Relaxed structures: Y2PdAg

In Y2PdAg, every Y atom was replaced by Dy, Er or Lu. Each began in the structure of Y2PdAg, and the atoms and the lattice relaxed within its symmetry.

Y2PdAg (P4/mmm), relaxed in PBEsol (our DFT code):
{"group": "P4/mmm", "cell": {"a": 3.505, "c": 7.123}, "sites": [["Ag", "1d", 0.5, 0.5, 0.5], ["Pd", "1c", 0.5, 0.5, 0], ["Y", "2g", 0, 0, 0.2373]]}

Y2PdAg (P4/mmm), relaxed in BLYP+U (VASP):
{"group": "P4/mmm", "cell": {"a": 3.602, "c": 7.396}, "sites": [["Ag", "1d", 0.5, 0.5, 0.5], ["Pd", "1c", 0.5, 0.5, 0], ["Y", "2g", 0, 0, 0.2355]]}

Y2PdAg (P4/mmm), relaxed in MS1 (VASP):
{"group": "P4/mmm", "cell": {"a": 3.554, "c": 7.184}, "sites": [["Ag", "1d", 0.5, 0.5, 0.5], ["Pd", "1c", 0.5, 0.5, 0], ["Y", "2g", 0, 0, 0.2371]]}

Y2PdAg (P4/mmm), relaxed in HSE03 (our DFT code):
{"group": "P4/mmm", "cell": {"a": 3.556, "c": 7.242}, "sites": [["Ag", "1d", 0.5, 0.5, 0.5], ["Pd", "1c", 0.5, 0.5, 0], ["Y", "2g", 0, 0, 0.2404]]}

Y2PdAg (P4/mmm), relaxed in rev-vdW-DF2 (CP2K):
{"group": "P4/mmm", "cell": {"a": 3.535, "c": 7.19}, "sites": [["Ag", "1d", 0.5, 0.5, 0.5], ["Pd", "1c", 0.5, 0.5, 0], ["Y", "2g", 0, 0, 0.237]]}

Er2PdAg (P4/mmm), spin-polarized, relaxed in PBEsol (our DFT code):
{"group": "P4/mmm", "cell": {"a": 3.5, "c": 7.067}, "sites": [["Ag", "1d", 0.5, 0.5, 0.5], ["Er", "2g", 0, 0, 0.2384], ["Pd", "1c", 0.5, 0.5, 0]]}

Er2PdAg (P4/mmm), spin-polarized, relaxed in r2SCAN (our DFT code):
{"group": "P4/mmm", "cell": {"a": 3.519, "c": 7.096}, "sites": [["Ag", "1d", 0.5, 0.5, 0.5], ["Er", "2g", 0, 0, 0.2374], ["Pd", "1c", 0.5, 0.5, 0]]}

Er2PdAg (P4/mmm), spin-polarized, relaxed in MS1 (VASP):
{"group": "P4/mmm", "cell": {"a": 3.515, "c": 7.075}, "sites": [["Ag", "1d", 0.5, 0.5, 0.5], ["Er", "2g", 0, 0, 0.2374], ["Pd", "1c", 0.5, 0.5, 0]]}

Er2PdAg (P4/mmm), spin-polarized, relaxed in HSE06 (our DFT code) (doubtful):
{"group": "P4/mmm", "cell": {"a": 3.533, "c": 7.156}, "sites": [["Ag", "1d", 0.5, 0.5, 0.5], ["Er", "2g", 0, 0, 0.2399], ["Pd", "1c", 0.5, 0.5, 0]]}

Lu2PdAg (P4/mmm), relaxed in PBEsol (our DFT code):
{"group": "P4/mmm", "cell": {"a": 3.423, "c": 7.003}, "sites": [["Ag", "1d", 0.5, 0.5, 0.5], ["Lu", "2g", 0, 0, 0.2366], ["Pd", "1c", 0.5, 0.5, 0]]}

Lu2PdAg (P4/mmm), relaxed in BLYP+U (VASP):
{"group": "P4/mmm", "cell": {"a": 3.529, "c": 7.269}, "sites": [["Ag", "1d", 0.5, 0.5, 0.5], ["Lu", "2g", 0, 0, 0.2348], ["Pd", "1c", 0.5, 0.5, 0]]}

Lu2PdAg (P4/mmm), relaxed in r2SCAN (our DFT code):
{"group": "P4/mmm", "cell": {"a": 3.452, "c": 7.065}, "sites": [["Ag", "1d", 0.5, 0.5, 0.5], ["Lu", "2g", 0, 0, 0.2363], ["Pd", "1c", 0.5, 0.5, 0]]}

Lu2PdAg (P4/mmm), relaxed in MS1 (VASP):
{"group": "P4/mmm", "cell": {"a": 3.45, "c": 6.999}, "sites": [["Ag", "1d", 0.5, 0.5, 0.5], ["Lu", "2g", 0, 0, 0.2368], ["Pd", "1c", 0.5, 0.5, 0]]}

Lu2PdAg (P4/mmm), relaxed in HSE03 (our DFT code):
{"group": "P4/mmm", "cell": {"a": 3.491, "c": 7.111}, "sites": [["Ag", "1d", 0.5, 0.5, 0.5], ["Lu", "2g", 0, 0, 0.2397], ["Pd", "1c", 0.5, 0.5, 0]]}

Lu2PdAg (P4/mmm), relaxed in HSE06 (our DFT code):
{"group": "P4/mmm", "cell": {"a": 3.487, "c": 7.118}, "sites": [["Ag", "1d", 0.5, 0.5, 0.5], ["Lu", "2g", 0, 0, 0.24], ["Pd", "1c", 0.5, 0.5, 0]]}

Lu2PdAg (P4/mmm), relaxed in rev-vdW-DF2 (CP2K):
{"group": "P4/mmm", "cell": {"a": 3.441, "c": 7.096}, "sites": [["Ag", "1d", 0.5, 0.5, 0.5], ["Lu", "2g", 0, 0, 0.2332], ["Pd", "1c", 0.5, 0.5, 0]]}

Lu2PdAg (P4/mmm), held on the lattice of Y2PdAg, relaxed in PBEsol (our DFT code):
{"group": "P4/mmm", "cell": {"a": 3.505, "c": 7.122}, "sites": [["Ag", "1d", 0.5, 0.5, 0.5], ["Lu", "2g", 0, 0, 0.2351], ["Pd", "1c", 0.5, 0.5, 0]]}

Lu2PdAg (P4/mmm), held on the lattice of Y2PdAg, relaxed in BLYP+U (VASP):
{"group": "P4/mmm", "cell": {"a": 3.602, "c": 7.396}, "sites": [["Ag", "1d", 0.5, 0.5, 0.5], ["Lu", "2g", 0, 0, 0.2329], ["Pd", "1c", 0.5, 0.5, 0]]}

Lu2PdAg (P4/mmm), held on the lattice of Y2PdAg, relaxed in r2SCAN (our DFT code):
{"group": "P4/mmm", "cell": {"a": 3.547, "c": 7.191}, "sites": [["Ag", "1d", 0.5, 0.5, 0.5], ["Lu", "2g", 0, 0, 0.2347], ["Pd", "1c", 0.5, 0.5, 0]]}

Lu2PdAg (P4/mmm), held on the lattice of Y2PdAg, relaxed in MS1 (VASP):
{"group": "P4/mmm", "cell": {"a": 3.553, "c": 7.186}, "sites": [["Ag", "1d", 0.5, 0.5, 0.5], ["Lu", "2g", 0, 0, 0.2321], ["Pd", "1c", 0.5, 0.5, 0]]}

Lu2PdAg (P4/mmm), held on the lattice of Y2PdAg, relaxed in HSE06 (our DFT code):
{"group": "P4/mmm", "cell": {"a": 3.553, "c": 7.244}, "sites": [["Ag", "1d", 0.5, 0.5, 0.5], ["Lu", "2g", 0, 0, 0.2381], ["Pd", "1c", 0.5, 0.5, 0]]}
